Relaxed structures: TaSn2

Films of TaSn2 with (11-20) faces were cut to different thicknesses. Each has the bulk's composition, and bare surfaces. Indices refer to the conventional cell of the ordered crystal (P6222). On the hexagonal axes of the simpler crystal in which Sn and Ta aren't told apart, (11-20) is of the type {10-10}. The in-plane lattice was held at the bulk's, and all atoms relaxed.

The (11-20) surface of TaSn2 (P6222), 3.6 Å film, relaxed in r2SCAN:
12
Lattice="7.415 0 0 0 9.2947 0 0 0 15.6663" pbc="T T F"
Sn 4.982 2.32 6.197
Sn 4.904 6.975 6.197
Ta 4.943 0 7.837
Sn 2.357 0.755 7.839
Ta 7.237 2.324 7.833
Sn 2.357 3.892 7.827
Ta 4.943 4.647 7.83
Sn 0.115 5.402 7.827
Ta 2.65 6.971 7.833
Sn 0.115 8.54 7.839
Sn 4.982 2.327 9.469
Sn 4.904 6.967 9.469

The (11-20) surface of TaSn2 (P6222), 3.6 Å film, relaxed in PBEsol:
12
Lattice="7.382 0 0 0 9.2365 0 0 0 15.6663" pbc="T T F"
Sn 4.903 2.301 6.189
Sn 4.94 6.936 6.189
Ta 4.921 0 7.837
Ta 7.145 2.309 7.833
Sn 2.344 3.847 7.806
Ta 4.921 4.618 7.829
Sn 0.117 5.389 7.806
Ta 2.698 6.927 7.833
Sn 2.344 0.771 7.861
Sn 0.117 8.466 7.861
Sn 4.903 2.317 9.477
Sn 4.94 6.919 9.477

The (11-20) surface of TaSn2 (P6222), 6.2 Å film, relaxed in r2SCAN:
21
Lattice="7.415 0 0 0 9.2947 0 0 0 18.3327" pbc="T T F"
Sn 5.278 2.86 6.433
Sn 4.609 6.434 6.433
Ta 4.943 0 6.721
Sn 2.459 0.748 7.518
Sn 0.013 8.547 7.518
Sn 2.555 4 7.686
Sn 7.332 5.295 7.686
Ta 0.23 2.33 8.203
Ta 2.241 6.965 8.203
Sn 4.943 1.577 9.166
Ta 4.943 4.647 9.166
Sn 4.943 7.718 9.166
Ta 2.241 2.33 10.129
Ta 0.23 6.965 10.129
Sn 7.332 4 10.647
Sn 2.555 5.295 10.647
Sn 0.013 0.748 10.815
Sn 2.459 8.547 10.815
Ta 4.943 0 11.611
Sn 4.609 2.86 11.899
Sn 5.278 6.434 11.899

The (11-20) surface of TaSn2 (P6222), 6.2 Å film, relaxed in PBEsol:
21
Lattice="7.382 0 0 0 9.2365 0 0 0 18.3327" pbc="T T F"
Sn 5.241 2.883 6.437
Sn 4.601 6.353 6.437
Ta 4.921 0 6.752
Sn 2.45 0.741 7.53
Sn 0.01 8.495 7.53
Sn 2.546 3.98 7.684
Sn 7.296 5.257 7.684
Ta 0.222 2.313 8.218
Ta 2.239 6.923 8.218
Sn 4.921 1.591 9.166
Ta 4.921 4.618 9.166
Sn 4.921 7.645 9.166
Ta 2.239 2.313 10.115
Ta 0.222 6.923 10.115
Sn 7.296 3.98 10.649
Sn 2.546 5.257 10.649
Sn 0.01 0.741 10.803
Sn 2.45 8.495 10.803
Ta 4.921 0 11.581
Sn 4.601 2.883 11.896
Sn 5.241 6.353 11.896

The (11-20) surface of TaSn2 (P6222), 8.9 Å film, relaxed in r2SCAN:
30
Lattice="7.415 0 0 0 9.2947 0 0 0 20.9991" pbc="T T F"
Sn 5.312 2.737 6.281
Sn 4.575 6.558 6.281
Ta 4.943 0 6.745
Sn 2.44 0.71 7.613
Sn 2.43 3.826 7.615
Sn 0.041 5.468 7.615
Sn 0.031 8.585 7.613
Ta 0.117 2.28 8.166
Ta 2.355 7.015 8.166
Ta 4.943 4.647 8.489
Sn 4.816 1.72 9.073
Sn 5.071 7.574 9.073
Sn 7.203 4.049 10.447
Sn 2.684 5.246 10.447
Ta 2.133 2.324 10.5
Ta 0.339 6.971 10.5
Sn 7.203 0.598 10.552
Sn 2.684 8.696 10.552
Sn 4.816 2.927 11.926
Sn 5.071 6.368 11.926
Ta 4.943 0 12.51
Ta 0.117 2.368 12.833
Ta 2.355 6.927 12.833
Sn 2.43 0.821 13.384
Sn 2.44 3.938 13.386
Sn 0.031 5.357 13.386
Sn 0.041 8.474 13.384
Ta 4.943 4.647 14.254
Sn 5.312 1.91 14.718
Sn 4.575 7.384 14.718

The (11-20) surface of TaSn2 (P6222), 8.9 Å film, relaxed in PBEsol:
30
Lattice="7.382 0 0 0 9.2365 0 0 0 20.9991" pbc="T T F"
Sn 5.255 2.755 6.338
Sn 4.587 6.481 6.338
Ta 4.921 0 6.766
Sn 2.425 0.718 7.603
Sn 0.036 8.519 7.603
Sn 2.427 3.805 7.658
Sn 0.033 5.432 7.658
Ta 0.092 2.276 8.163
Ta 2.368 6.961 8.163
Ta 4.921 4.618 8.602
Sn 4.789 1.673 9.114
Sn 5.054 7.564 9.114
Sn 7.201 0.611 10.535
Ta 2.163 2.309 10.5
Sn 7.201 4.007 10.464
Sn 2.641 5.23 10.464
Ta 0.298 6.927 10.5
Sn 2.641 8.625 10.535
Sn 4.789 2.946 11.885
Sn 5.054 6.291 11.885
Ta 4.921 0 12.397
Ta 0.092 2.343 12.836
Ta 2.368 6.894 12.836
Sn 2.427 0.814 13.341
Sn 0.033 8.423 13.341
Sn 2.425 3.901 13.396
Sn 0.036 5.336 13.396
Ta 4.921 4.618 14.233
Sn 5.255 1.863 14.661
Sn 4.587 7.374 14.661

The (11-20) surface of TaSn2 (P6222), 11.6 Å film, relaxed in r2SCAN:
39
Lattice="7.415 0 0 0 9.2947 0 0 0 23.6654" pbc="T T F"
Sn 5.274 2.839 6.368
Sn 4.612 6.456 6.368
Ta 4.943 0 6.731
Sn 2.431 0.734 7.528
Sn 0.04 8.561 7.528
Sn 2.482 3.864 7.7
Sn 7.405 5.431 7.7
Ta 0.101 2.31 8.067
Ta 2.371 6.985 8.067
Ta 4.943 4.647 8.917
Sn 4.842 1.589 9.133
Sn 5.045 7.706 9.133
Sn 7.381 0.734 10.462
Sn 7.375 3.942 10.455
Sn 2.512 5.352 10.455
Sn 2.505 8.56 10.462
Ta 2.37 2.332 10.572
Ta 0.102 6.963 10.572
Ta 4.943 0 11.833
Sn 4.943 3.049 11.833
Sn 4.943 6.246 11.833
Ta 0.102 2.332 13.093
Ta 2.37 6.963 13.093
Sn 2.505 0.734 13.203
Sn 2.512 3.942 13.21
Sn 7.375 5.352 13.21
Sn 7.381 8.56 13.203
Sn 5.045 1.589 14.532
Sn 4.842 7.706 14.532
Ta 4.943 4.647 14.748
Ta 2.371 2.31 15.599
Ta 0.101 6.985 15.599
Sn 7.405 3.864 15.965
Sn 2.482 5.431 15.965
Sn 0.04 0.734 16.137
Sn 2.431 8.561 16.137
Ta 4.943 0 16.934
Sn 4.612 2.839 17.298
Sn 5.274 6.456 17.298

The (11-20) surface of TaSn2 (P6222), 11.6 Å film, relaxed in PBEsol:
39
Lattice="7.382 0 0 0 9.2365 0 0 0 23.6654" pbc="T T F"
Sn 5.223 2.862 6.406
Sn 4.62 6.375 6.406
Ta 4.921 0 6.765
Sn 2.418 0.738 7.538
Sn 0.043 8.498 7.538
Sn 2.477 3.838 7.725
Sn 7.366 5.398 7.725
Ta 0.079 2.295 8.078
Ta 2.382 6.942 8.078
Ta 4.921 4.618 8.986
Sn 4.817 1.576 9.155
Sn 5.026 7.661 9.155
Sn 7.351 0.731 10.468
Sn 7.349 3.909 10.463
Sn 2.494 5.328 10.463
Sn 2.492 8.506 10.468
Ta 2.368 2.318 10.581
Ta 0.093 6.919 10.581
Ta 4.921 0 11.833
Sn 4.921 3.041 11.833
Sn 4.921 6.196 11.833
Ta 0.093 2.318 13.084
Ta 2.368 6.919 13.084
Sn 2.492 0.731 13.197
Sn 2.494 3.909 13.203
Sn 7.349 5.328 13.203
Sn 7.351 8.506 13.197
Sn 5.026 1.576 14.51
Sn 4.817 7.661 14.51
Ta 4.921 4.618 14.679
Ta 2.382 2.295 15.588
Ta 0.079 6.942 15.588
Sn 7.366 3.838 15.941
Sn 2.477 5.398 15.941
Sn 0.043 0.738 16.127
Sn 2.418 8.498 16.127
Ta 4.921 0 16.901
Sn 4.62 2.862 17.259
Sn 5.223 6.375 17.259
